Relaxed structures: FeSb2

Films of FeSb2 with (010) faces were cut to different thicknesses. Each has the bulk's composition, and bare surfaces. The in-plane lattice was held at the bulk's, and all atoms relaxed.

The (010) surface of FeSb2 (Pnnm), 6.4 Å film, relaxed in PBEsol (VASP):
6
Lattice="3.1189 0 0 0 5.7739 0 0 0 18.1015" pbc="T T F"
Sb 1.559 4.081 6.458
Fe 0 5.708 7.581
Sb 1.559 1.758 8.33
Sb 0 4.645 9.772
Fe 1.559 2.821 10.52
Sb 0 1.194 11.644

The (010) surface of FeSb2 (Pnnm), 9.7 Å film, spin-polarized, relaxed in PBEsol (VASP):
9
Lattice="3.1189 0 0 0 5.7739 0 0 0 21.3187" pbc="T T F"
Sb 1.559 4.096 6.415
Fe 0 5.772 7.511
Sb 1.559 1.819 8.353
Sb 0 4.627 9.75
Fe 1.559 2.887 10.659
Sb 0 1.147 11.569
Sb 1.559 3.955 12.965
Fe 0 0.002 13.808
Sb 1.559 1.678 14.903
